Relaxed structures: TaW2Mo2Si10

The amount of Sb in TaW2Mo2Si10 was varied, by putting it in place of one Si atom (next to 1 Mo, 5 Si and 4 W) in cells of 60, 30 and 15 atoms. In each cell the atoms and the lattice relaxed.

TaW2Mo2Si10 (I4/mmm), relaxed in PBEsol (our DFT code):
{"group": "I4/mmm", "cell": {"a": 3.206, "c": 39.46}, "sites": [["Mo", "4e", 0, 0, 0.2005], ["Si", "4e", 0, 0, 0.0682], ["Si", "4e", 0, 0, 0.1342], ["Si", "4e", 0, 0, 0.2669], ["Si", "4e", 0, 0, 0.3321], ["Si", "4e", 0, 0, 0.4653], ["Ta", "2a", 0, 0, 0], ["W", "4e", 0, 0, 0.3984]]}

TaW2Mo2Si10 (I4/mmm), relaxed in rev-vdW-DF2 (VASP):
{"group": "I4/mmm", "cell": {"a": 3.229, "c": 39.681}, "sites": [["Mo", "4e", 0, 0, 0.2005], ["Si", "4e", 0, 0, 0.0683], ["Si", "4e", 0, 0, 0.1341], ["Si", "4e", 0, 0, 0.2669], ["Si", "4e", 0, 0, 0.332], ["Si", "4e", 0, 0, 0.4654], ["Ta", "2a", 0, 0, 0], ["W", "4e", 0, 0, 0.3984]]}

TaW2Mo2Si10 (I4/mmm), relaxed in revTPSS (VASP):
{"group": "I4/mmm", "cell": {"a": 3.202, "c": 39.505}, "sites": [["Mo", "4e", 0, 0, 0.2005], ["Si", "4e", 0, 0, 0.068], ["Si", "4e", 0, 0, 0.1342], ["Si", "4e", 0, 0, 0.2668], ["Si", "4e", 0, 0, 0.3323], ["Si", "4e", 0, 0, 0.4652], ["Ta", "2a", 0, 0, 0], ["W", "4e", 0, 0, 0.3985]]}

TaW2Mo2Si10 (I4/mmm), relaxed in HSE06 (our DFT code):
{"group": "I4/mmm", "cell": {"a": 3.208, "c": 39.405}, "sites": [["Mo", "4e", 0, 0, 0.2006], ["Si", "4e", 0, 0, 0.0686], ["Si", "4e", 0, 0, 0.1343], ["Si", "4e", 0, 0, 0.267], ["Si", "4e", 0, 0, 0.3318], ["Si", "4e", 0, 0, 0.4652], ["Ta", "2a", 0, 0, 0], ["W", "4e", 0, 0, 0.3983]]}

TaW2Mo2Si10 (I4/mmm), relaxed in HSE03 (our DFT code):
{"group": "I4/mmm", "cell": {"a": 3.211, "c": 39.432}, "sites": [["Mo", "4e", 0, 0, 0.2006], ["Si", "4e", 0, 0, 0.0686], ["Si", "4e", 0, 0, 0.1343], ["Si", "4e", 0, 0, 0.267], ["Si", "4e", 0, 0, 0.3318], ["Si", "4e", 0, 0, 0.4652], ["Ta", "2a", 0, 0, 0], ["W", "4e", 0, 0, 0.3983]]}

Sb substituting for Si (next to 1 Mo, 5 Si and 4 W) in TaW2Mo2Si10 (I4/mmm), 2.5% Sb, relaxed in r2SCAN (our DFT code):
60
Lattice="-6.4614 0 0.0002 0 6.4614 -0.0002 1.616 1.616 -19.7712" pbc="T T T"
Si -3.235 3.226 -18.445
Si 0.005 3.226 -18.445
Si -3.235 6.466 -18.445
Si 0.005 6.466 -18.445
Si -1.615 4.847 -17.17
Si -4.846 1.616 -17.13
Si -1.615 1.616 -17.109
Si -4.846 4.847 -17.109
W -3.259 3.202 -15.791
W 0.03 3.202 -15.791
W -3.259 6.491 -15.791
W 0.03 6.491 -15.791
Si -4.846 1.616 -14.502
Si -1.615 1.616 -14.493
Si -4.846 4.846 -14.493
Sb -1.615 4.846 -14.433
Si -3.294 3.168 -13.08
Si 0.064 3.168 -13.08
Si -3.294 6.525 -13.08
Si 0.064 6.525 -13.08
Mo -4.846 1.616 -11.804
Mo -1.615 1.616 -11.834
Mo -4.846 4.846 -11.834
Mo -1.615 4.846 -11.773
Si -3.221 3.241 -10.515
Si -0.009 3.241 -10.515
Si -3.221 6.452 -10.515
Si -0.009 6.452 -10.515
Si -4.846 1.616 -9.185
Si -1.615 1.616 -9.19
Si -4.846 4.846 -9.19
Si -1.615 4.846 -9.177
Mo -3.232 3.23 -7.916
Mo 0.001 3.23 -7.916
Mo -3.232 6.463 -7.916
Mo 0.001 6.463 -7.917
Si -4.846 1.615 -6.623
Si -1.615 1.615 -6.624
Si -4.846 4.846 -6.624
Si -1.615 4.846 -6.622
Si -3.23 3.231 -5.294
Si 0 3.231 -5.293
Si -3.23 6.462 -5.293
Si 0 6.462 -5.293
W -4.845 1.616 -4.02
W -1.615 1.616 -4.02
W -4.845 4.846 -4.02
W -1.615 4.846 -4.019
Si -3.231 3.231 -2.708
Si 0 3.231 -2.706
Si -3.231 6.461 -2.706
Si 0 6.461 -2.708
Si -4.846 1.615 -1.38
Si -1.615 1.615 -1.38
Si -4.846 4.846 -1.38
Si -1.615 4.846 -1.38
Ta -3.231 3.231 -0.02
Ta 0 3.231 -0.02
Ta -3.231 6.461 -0.02
Ta 0 6.461 -0.028

Sb substituting for Si (next to 1 Mo, 5 Si and 4 W) in TaW2Mo2Si10 (I4/mmm), 2.5% Sb, relaxed in PBEsol (our DFT code):
60
Lattice="-6.4395 0 0.0002 0 6.4395 -0.0002 1.6105 1.6105 -19.7824" pbc="T T T"
Si -3.224 3.216 -18.454
Si 0.005 3.216 -18.454
Si -3.224 6.444 -18.454
Si 0.005 6.444 -18.454
Si -1.609 4.83 -17.178
Si -4.829 1.61 -17.144
Si -1.609 1.61 -17.122
Si -4.829 4.83 -17.122
W -3.249 3.19 -15.799
W 0.03 3.19 -15.799
W -3.249 6.47 -15.799
W 0.03 6.47 -15.799
Si -4.829 1.61 -14.505
Si -1.61 1.61 -14.495
Si -4.829 4.83 -14.495
Sb -1.609 4.83 -14.44
Si -3.281 3.158 -13.087
Si 0.062 3.158 -13.087
Si -3.281 6.502 -13.087
Si 0.062 6.502 -13.087
Mo -4.829 1.61 -11.808
Mo -1.61 1.61 -11.839
Mo -4.829 4.83 -11.839
Mo -1.61 4.83 -11.78
Si -3.21 3.229 -10.519
Si -0.009 3.229 -10.519
Si -3.21 6.431 -10.519
Si -0.009 6.431 -10.52
Si -4.829 1.61 -9.193
Si -1.61 1.61 -9.198
Si -4.829 4.83 -9.198
Si -1.61 4.83 -9.186
Mo -3.221 3.219 -7.922
Mo 0.001 3.219 -7.922
Mo -3.221 6.441 -7.922
Mo 0.001 6.441 -7.923
Si -4.829 1.61 -6.627
Si -1.61 1.61 -6.629
Si -4.829 4.83 -6.629
Si -1.61 4.83 -6.627
Si -3.22 3.22 -5.301
Si 0 3.22 -5.301
Si -3.22 6.44 -5.301
Si 0 6.44 -5.301
W -4.829 1.61 -4.023
W -1.61 1.61 -4.023
W -4.829 4.829 -4.023
W -1.61 4.829 -4.023
Si -3.22 3.22 -2.706
Si 0 3.22 -2.704
Si -3.22 6.44 -2.704
Si 0 6.44 -2.706
Si -4.829 1.61 -1.381
Si -1.61 1.61 -1.381
Si -4.829 4.83 -1.381
Si -1.61 4.83 -1.381
Ta -3.22 3.22 -0.02
Ta 0 3.22 -0.02
Ta -3.22 6.439 -0.02
Ta 0 6.439 -0.028

Sb substituting for Si (next to 1 Mo, 5 Si and 4 W) in TaW2Mo2Si10 (I4/mmm), 2.5% Sb, relaxed in HSE06 (our DFT code):
60
Lattice="-6.4446 0 0.0002 0 6.4446 -0.0002 1.6118 1.6118 -19.7528" pbc="T T T"
Si -3.227 3.218 -18.425
Si 0.005 3.218 -18.425
Si -3.227 6.45 -18.425
Si 0.005 6.45 -18.425
Si -4.833 1.612 -17.104
Si -1.611 1.612 -17.084
Si -4.833 4.834 -17.084
Si -1.611 4.834 -17.142
W -3.249 3.195 -15.768
W 0.028 3.195 -15.768
W -3.249 6.473 -15.768
W 0.028 6.473 -15.768
Si -4.833 1.612 -14.483
Si -1.611 1.612 -14.473
Si -4.833 4.834 -14.473
Sb -1.611 4.834 -14.414
Si -3.284 3.16 -13.059
Si 0.063 3.16 -13.059
Si -3.284 6.507 -13.059
Si 0.063 6.507 -13.059
Mo -4.833 1.612 -11.791
Mo -1.611 1.611 -11.82
Mo -4.833 4.834 -11.82
Mo -1.611 4.834 -11.76
Si -3.212 3.233 -10.508
Si -0.01 3.233 -10.508
Si -3.212 6.435 -10.508
Si -0.01 6.435 -10.508
Si -4.833 1.611 -9.174
Si -1.611 1.611 -9.179
Si -4.833 4.834 -9.179
Si -1.611 4.834 -9.166
Mo -3.223 3.221 -7.914
Mo 0.001 3.221 -7.914
Mo -3.223 6.446 -7.914
Mo 0.001 6.446 -7.914
Si -4.833 1.611 -6.626
Si -1.611 1.611 -6.628
Si -4.833 4.834 -6.628
Si -1.611 4.834 -6.626
Si -3.222 3.222 -5.295
Si 0 3.222 -5.294
Si -3.222 6.445 -5.294
Si 0 6.445 -5.294
W -4.833 1.612 -4.023
W -1.611 1.612 -4.023
W -4.833 4.833 -4.023
W -1.611 4.833 -4.023
Si -3.222 3.222 -2.714
Si 0 3.222 -2.713
Si -3.222 6.445 -2.713
Si 0 6.445 -2.714
Si -4.833 1.611 -1.381
Si -1.611 1.611 -1.382
Si -4.833 4.834 -1.382
Si -1.611 4.834 -1.382
Ta -3.222 3.222 -0.019
Ta 0 3.222 -0.019
Ta -3.222 6.445 -0.019
Ta 0 6.445 -0.027

Sb substituting for Si (next to 1 Mo, 5 Si and 4 W) in TaW2Mo2Si10 (I4/mmm), 5% Sb, relaxed in r2SCAN (our DFT code):
30
Lattice="3.2433 3.2433 0 3.2445 -3.2445 0 -1.6217 -1.6217 -19.8554" pbc="T T T"
Si 0 0 -18.573
Si 3.244 -0.001 -18.574
Si 1.622 1.622 -17.299
Si 1.622 -1.622 -17.235
W 0 0 -15.916
W 3.244 -0.001 -15.916
Si 1.622 -1.622 -14.598
Sb 1.622 1.622 -14.519
Si 0 0 -13.045
Si 3.244 -0.001 -13.045
Mo 1.622 -1.622 -11.861
Mo 1.622 1.622 -11.798
Si 0 0 -10.508
Si 3.244 -0.001 -10.508
Si 1.622 -1.622 -9.2
Si 1.622 1.622 -9.185
Mo 0 0 -7.937
Mo 3.244 -0.001 -7.937
Si 1.622 -1.622 -6.633
Si 1.622 1.622 -6.63
Si 0 0 -5.306
Si 3.244 -0.001 -5.305
W 1.622 -1.622 -4.044
W 1.622 1.622 -4.044
Si 0 0 -2.728
Si 3.244 -0.001 -2.725
Si 1.622 -1.622 -1.401
Si 1.622 1.622 -1.401
Ta 0 0 -0.055
Ta 3.244 -0.001 -0.049

Sb substituting for Si (next to 1 Mo, 5 Si and 4 W) in TaW2Mo2Si10 (I4/mmm), 5% Sb, relaxed in PBEsol (our DFT code):
30
Lattice="3.2315 3.2315 0 3.2321 -3.2321 0 -1.6157 -1.6157 -19.8692" pbc="T T T"
Si 0 0 -18.585
Si 3.232 0 -18.585
Si 1.616 1.616 -17.311
Si 1.616 -1.616 -17.249
W 0 0 -15.927
W 3.232 0 -15.927
Si 1.616 -1.616 -14.597
Sb 1.616 1.616 -14.526
Si 0 0 -13.055
Si 3.232 0 -13.056
Mo 1.616 -1.616 -11.87
Mo 1.616 1.616 -11.805
Si 0 0 -10.514
Si 3.232 0 -10.514
Si 1.616 -1.616 -9.209
Si 1.616 1.616 -9.195
Mo 0 0 -7.944
Mo 3.232 0 -7.944
Si 1.616 -1.616 -6.639
Si 1.616 1.616 -6.637
Si 0 0 -5.315
Si 3.232 0 -5.314
W 1.616 -1.616 -4.047
W 1.616 1.616 -4.047
Si 0 0 -2.726
Si 3.232 0 -2.724
Si 1.616 -1.616 -1.403
Si 1.616 1.616 -1.403
Ta 0 0 -0.055
Ta 3.232 0 -0.048

Sb substituting for Si (next to 1 Mo, 5 Si and 4 W) in TaW2Mo2Si10 (I4/mmm), 5% Sb, relaxed in HSE06 (our DFT code):
30
Lattice="3.2346 3.2346 0 3.236 -3.236 0 -1.6173 -1.6173 -19.8278" pbc="T T T"
Si 0 0 -18.545
Si 3.235 -0.001 -18.545
Si 1.617 1.617 -17.266
Si 1.618 -1.618 -17.204
W 0 0 -15.882
W 3.235 -0.001 -15.881
Si 1.618 -1.618 -14.571
Sb 1.617 1.617 -14.495
Si 0 0 -13.024
Si 3.235 -0.001 -13.025
Mo 1.618 -1.618 -11.845
Mo 1.617 1.617 -11.782
Si 0 0 -10.499
Si 3.235 -0.001 -10.499
Si 1.618 -1.618 -9.184
Si 1.617 1.617 -9.17
Mo 0 0 -7.932
Mo 3.235 -0.001 -7.932
Si 1.618 -1.618 -6.632
Si 1.617 1.617 -6.63
Si 0 0 -5.302
Si 3.235 -0.001 -5.302
W 1.618 -1.618 -4.045
W 1.617 1.617 -4.045
Si 0 0 -2.729
Si 3.235 -0.001 -2.726
Si 1.618 -1.618 -1.399
Si 1.617 1.617 -1.399
Ta 0 0 -0.053
Ta 3.235 -0.001 -0.046

Sb substituting for Si (next to 1 Mo, 5 Si and 4 W) in TaW2Mo2Si10 (I4/mmm), 10% Sb, relaxed in r2SCAN (our DFT code):
15
Lattice="0 -3.2612 0 -3.2612 0 0 1.6306 -1.6306 -20.1455" pbc="T T T"
Si 0 -3.261 -18.945
Si -1.631 -1.631 -17.653
W 0 -3.261 -16.304
Sb -1.631 -1.631 -14.773
Si 0 -3.261 -13.03
Mo -1.631 -1.631 -11.914
Si 0 -3.261 -10.544
Si -1.631 -1.631 -9.256
Mo 0 -3.261 -8.01
Si -1.631 -1.631 -6.693
Si 0 -3.261 -5.372
W -1.631 -1.631 -4.12
Si 0 -3.261 -2.798
Si -1.631 -1.631 -1.476
Ta 0 -3.261 -0.131

Sb substituting for Si (next to 1 Mo, 5 Si and 4 W) in TaW2Mo2Si10 (I4/mmm), 10% Sb, relaxed in PBEsol (our DFT code):
15
Lattice="0 -3.247 0 -3.247 0 0 1.6235 -1.6235 -20.1686" pbc="T T T"
Si 0 -3.247 -18.963
Si -1.623 -1.623 -17.669
W 0 -3.247 -16.325
Sb -1.623 -1.623 -14.78
Si 0 -3.247 -13.05
Mo -1.623 -1.623 -11.927
Si 0 -3.247 -10.558
Si -1.623 -1.623 -9.271
Mo 0 -3.247 -8.019
Si -1.623 -1.623 -6.703
Si 0 -3.247 -5.384
W -1.623 -1.623 -4.124
Si 0 -3.247 -2.798
Si -1.623 -1.623 -1.479
Ta 0 -3.247 -0.13

Sb substituting for Si (next to 1 Mo, 5 Si and 4 W) in TaW2Mo2Si10 (I4/mmm), 10% Sb, relaxed in rev-vdW-DF2 (VASP):
15
Lattice="0 -3.2711 0 -3.2711 0 0 1.6355 -1.6355 -20.3228" pbc="T T T"
Si 0 -3.271 -19.119
Si -1.636 -1.636 -17.809
W 0 -3.271 -16.47
Sb -1.636 -1.636 -14.899
Si 0 -3.271 -13.129
Mo -1.636 -1.636 -12.008
Si 0 -3.271 -10.629
Si -1.636 -1.636 -9.332
Mo 0 -3.271 -8.075
Si -1.636 -1.636 -6.752
Si 0 -3.271 -5.42
W -1.636 -1.636 -4.157
Si 0 -3.271 -2.826
Si -1.636 -1.636 -1.495
Ta 0 -3.271 -0.139

Sb substituting for Si (next to 1 Mo, 5 Si and 4 W) in TaW2Mo2Si10 (I4/mmm), 10% Sb, relaxed in revTPSS (VASP):
15
Lattice="0 -3.2436 0 -3.2436 0 0 1.6218 -1.6218 -20.1717" pbc="T T T"
Si 0 -3.244 -18.957
Si -1.622 -1.622 -17.67
W 0 -3.244 -16.319
Sb -1.622 -1.622 -14.778
Si 0 -3.244 -13.07
Mo -1.622 -1.622 -11.935
Si 0 -3.244 -10.565
Si -1.622 -1.622 -9.28
Mo 0 -3.244 -8.021
Si -1.622 -1.622 -6.7
Si 0 -3.244 -5.386
W -1.622 -1.622 -4.121
Si 0 -3.244 -2.792
Si -1.622 -1.622 -1.481
Ta 0 -3.244 -0.125

Sb substituting for Si (next to 1 Mo, 5 Si and 4 W) in TaW2Mo2Si10 (I4/mmm), 10% Sb, relaxed in HSE06 (our DFT code):
15
Lattice="0 -3.2539 0 -3.2539 0 0 1.627 -1.627 -20.0752" pbc="T T T"
Si 0 -3.254 -18.869
Si -1.627 -1.627 -17.577
W 0 -3.254 -16.215
Sb -1.627 -1.627 -14.717
Si 0 -3.254 -13.002
Mo -1.627 -1.627 -11.886
Si 0 -3.254 -10.52
Si -1.627 -1.627 -9.223
Mo 0 -3.254 -7.996
Si -1.627 -1.627 -6.679
Si 0 -3.254 -5.356
W -1.627 -1.627 -4.112
Si 0 -3.254 -2.789
Si -1.627 -1.627 -1.464
Ta 0 -3.254 -0.119

Sb substituting for Si (next to 1 Mo, 5 Si and 4 W) in TaW2Mo2Si10 (I4/mmm), 10% Sb, relaxed in HSE03 (our DFT code):
15
Lattice="0 -3.2552 0 -3.2552 0 0 1.6276 -1.6276 -20.1147" pbc="T T T"
Si 0 -3.255 -18.908
Si -1.628 -1.628 -17.614
W 0 -3.255 -16.258
Sb -1.628 -1.628 -14.743
Si 0 -3.255 -13.018
Mo -1.628 -1.628 -11.903
Si 0 -3.255 -10.536
Si -1.628 -1.628 -9.241
Mo 0 -3.255 -8.008
Si -1.628 -1.628 -6.692
Si 0 -3.255 -5.368
W -1.628 -1.628 -4.12
Si 0 -3.255 -2.796
Si -1.628 -1.628 -1.472
Ta 0 -3.255 -0.124
